Relaxed structures: BiSbTe3

Sheets with different numbers of (0001) layers were taken from layered BiSbTe3, stacked as in the bulk. Each sheet stands free in vacuum, and its atoms and in-plane lattice relaxed.

A sheet of BiSbTe3 (R3m), 1 layer, relaxed in rev-vdW-DF2 (Quantum ESPRESSO):
5
Lattice="4.33 0 0 -2.165 3.7499 0 0 0 20.4844" pbc="T T F"
Te 0 2.5 6.479
Bi 2.165 1.25 8.249
Te 0 0 10.335
Sb 0 2.5 12.313
Te 2.165 1.25 14.007

A sheet of BiSbTe3 (R3m), 2 layers, relaxed in rev-vdW-DF2 (Quantum ESPRESSO):
10
Lattice="4.3491 0 0 -2.1746 3.7664 0 0 0 30.6786" pbc="T T F"
Te 0 2.511 6.47
Bi 2.175 1.255 8.226
Te 0 0 10.311
Sb 0 2.511 12.278
Te 2.175 1.255 13.981
Te 0 0 16.699
Bi 0 2.511 18.482
Te 2.175 1.255 20.553
Sb 0 0 22.531
Te 0 2.511 24.209
